Computed properties of Zr2NbC2N (P-3m1)

The starting structure is that of ZrC (Fm-3m), with 1/3 of the Zr replaced by Nb and 1/3 of the C replaced by N in one ordered arrangement.

PBEsol: plane-wave DFT, gave the structure
PET-OMAD-S: machine-learned potential, relaxed for itself

Computing times, on virtual CPUs of a shared Intel Xeon (Granite Rapids) server
Method | k-points | One run
PBEsol | 13×13×5 | 25 s on 1 CPU
r2SCAN+SOC | 13×13×5 | 5.3 min on 1 CPU
PET-OMAD-S | n/a | under 1 s on 1 CPU
One run is the wall time to compute the 6-atom cell from scratch, at fixed geometry with those k-points, plus any analysis of its bands, orbitals and charges, which differs between methods.

The density of states is a broadened average over interpolated bands, and can be 20% or more from the value at the Fermi level itself. The formation energy's elemental references include diamond-cubic C.

data_Zr2NbC2N
_symmetry_space_group_name_H-M 'P-3m1'
_symmetry_Int_Tables_number 164
_cell_length_a 3.23
_cell_length_b 3.23
_cell_length_c 7.857
_cell_angle_alpha 90
_cell_angle_beta 90
_cell_angle_gamma 120
loop_
_atom_site_label
_atom_site_fract_x
_atom_site_fract_y
_atom_site_fract_z
C1 0.6667 0.3333 0.1612
N1 0 0 0.5
Zr1 0.3333 0.6667 0.3253
Nb1 0 0 0

Formation energy (eV/atom): PBEsol gives −1.210, PET-OMAD-S gives −1.242
Volume per atom (Å³): PBEsol gives 11.83, PET-OMAD-S gives 11.81
Bulk modulus (GPa): PBEsol gives 271, PET-OMAD-S gives 242
Density of states at E_F (states/eV per atom): PBEsol gives 0.27
Shear modulus (GPa): PBEsol gives 188, PET-OMAD-S gives 154
Debye temperature from elasticity (K): PBEsol gives 731, PET-OMAD-S gives 663
Highest phonon at Γ (cm⁻¹): PBEsol gives 614, PET-OMAD-S gives 626

It has no band gap in PBEsol, and the states at the Fermi level are mainly Zr d, Nb d and C p.

At 0 K, PBEsol finds no imaginary vibration at the zone centre.